Relaxed structures: Ni2ZnGe

In Ni2ZnGe, every Ni atom was replaced by Rh, Ir or Au. Each began in the structure of Ni2ZnGe, and the atoms and the lattice relaxed within its symmetry.

Ni2ZnGe (Fm-3m), relaxed in rev-vdW-DF2 (VASP):
{"group": "Fm-3m", "cell": {"a": 5.791}, "sites": [["Ge", "4b", 0, 0, 0.5], ["Ni", "8c", 0.25, 0.25, 0.25], ["Zn", "4a", 0, 0, 0]]}

Ni2ZnGe (Fm-3m), relaxed in SOGGA (VASP):
{"group": "Fm-3m", "cell": {"a": 5.707}, "sites": [["Ge", "4b", 0, 0, 0.5], ["Ni", "8c", 0.25, 0.25, 0.25], ["Zn", "4a", 0, 0, 0]]}

Ni2ZnGe (Fm-3m), relaxed in rSCAN (VASP):
{"group": "Fm-3m", "cell": {"a": 5.736}, "sites": [["Ge", "4b", 0, 0, 0.5], ["Ni", "8c", 0.25, 0.25, 0.25], ["Zn", "4a", 0, 0, 0]]}

Rh2ZnGe (Fm-3m), relaxed in rev-vdW-DF2 (VASP):
{"group": "Fm-3m", "cell": {"a": 6.036}, "sites": [["Ge", "4b", 0, 0, 0.5], ["Rh", "8c", 0.25, 0.25, 0.25], ["Zn", "4a", 0, 0, 0]]}

Rh2ZnGe (Fm-3m), relaxed in SOGGA (VASP):
{"group": "Fm-3m", "cell": {"a": 5.957}, "sites": [["Ge", "4b", 0, 0, 0.5], ["Rh", "8c", 0.25, 0.25, 0.25], ["Zn", "4a", 0, 0, 0]]}

Rh2ZnGe (Fm-3m), relaxed in rSCAN (VASP):
{"group": "Fm-3m", "cell": {"a": 6.002}, "sites": [["Ge", "4b", 0, 0, 0.5], ["Rh", "8c", 0.25, 0.25, 0.25], ["Zn", "4a", 0, 0, 0]]}

Ir2ZnGe (Fm-3m), relaxed in rev-vdW-DF2 (VASP):
{"group": "Fm-3m", "cell": {"a": 6.088}, "sites": [["Ge", "4b", 0, 0, 0.5], ["Ir", "8c", 0.25, 0.25, 0.25], ["Zn", "4a", 0, 0, 0]]}

Ir2ZnGe (Fm-3m), relaxed in SOGGA (VASP):
{"group": "Fm-3m", "cell": {"a": 6.01}, "sites": [["Ge", "4b", 0, 0, 0.5], ["Ir", "8c", 0.25, 0.25, 0.25], ["Zn", "4a", 0, 0, 0]]}

Ir2ZnGe (Fm-3m), relaxed in rSCAN (VASP):
{"group": "Fm-3m", "cell": {"a": 6.051}, "sites": [["Ge", "4b", 0, 0, 0.5], ["Ir", "8c", 0.25, 0.25, 0.25], ["Zn", "4a", 0, 0, 0]]}

Au2ZnGe (Fm-3m), unstable to distortion according to a learned potential, relaxed in PBEsol (our DFT code):
{"group": "Fm-3m", "cell": {"a": 6.441}, "sites": [["Au", "8c", 0.25, 0.25, 0.25], ["Ge", "4b", 0, 0, 0.5], ["Zn", "4a", 0, 0, 0]]}

Au2ZnGe (Fm-3m), unstable to distortion according to a learned potential, relaxed in rev-vdW-DF2 (VASP):
{"group": "Fm-3m", "cell": {"a": 6.529}, "sites": [["Au", "8c", 0.25, 0.25, 0.25], ["Ge", "4b", 0, 0, 0.5], ["Zn", "4a", 0, 0, 0]]}

Au2ZnGe (Fm-3m), unstable to distortion according to a learned potential, relaxed in SOGGA (VASP):
{"group": "Fm-3m", "cell": {"a": 6.403}, "sites": [["Au", "8c", 0.25, 0.25, 0.25], ["Ge", "4b", 0, 0, 0.5], ["Zn", "4a", 0, 0, 0]]}

Au2ZnGe (Fm-3m), unstable to distortion according to a learned potential, relaxed in rSCAN (VASP):
{"group": "Fm-3m", "cell": {"a": 6.493}, "sites": [["Au", "8c", 0.25, 0.25, 0.25], ["Ge", "4b", 0, 0, 0.5], ["Zn", "4a", 0, 0, 0]]}

Ir2ZnGe (Fm-3m), held on the lattice of Ni2ZnGe, relaxed in r2SCAN (our DFT code):
{"group": "Fm-3m", "cell": {"a": 5.736}, "sites": [["Ge", "4b", 0, 0, 0.5], ["Ir", "8c", 0.25, 0.25, 0.25], ["Zn", "4a", 0, 0, 0]]}

Ir2ZnGe (Fm-3m), held on the lattice of Ni2ZnGe, relaxed in PBEsol (our DFT code):
{"group": "Fm-3m", "cell": {"a": 5.723}, "sites": [["Ge", "4b", 0, 0, 0.5], ["Ir", "8c", 0.25, 0.25, 0.25], ["Zn", "4a", 0, 0, 0]]}

Ir2ZnGe (Fm-3m), held on the lattice of Ni2ZnGe, relaxed in rev-vdW-DF2 (VASP):
{"group": "Fm-3m", "cell": {"a": 5.79}, "sites": [["Ge", "4b", 0, 0, 0.5], ["Ir", "8c", 0.25, 0.25, 0.25], ["Zn", "4a", 0, 0, 0]]}

Ir2ZnGe (Fm-3m), held on the lattice of Ni2ZnGe, relaxed in SOGGA (VASP):
{"group": "Fm-3m", "cell": {"a": 5.708}, "sites": [["Ge", "4b", 0, 0, 0.5], ["Ir", "8c", 0.25, 0.25, 0.25], ["Zn", "4a", 0, 0, 0]]}

Ir2ZnGe (Fm-3m), held on the lattice of Ni2ZnGe, relaxed in rSCAN (VASP):
{"group": "Fm-3m", "cell": {"a": 5.736}, "sites": [["Ge", "4b", 0, 0, 0.5], ["Ir", "8c", 0.25, 0.25, 0.25], ["Zn", "4a", 0, 0, 0]]}
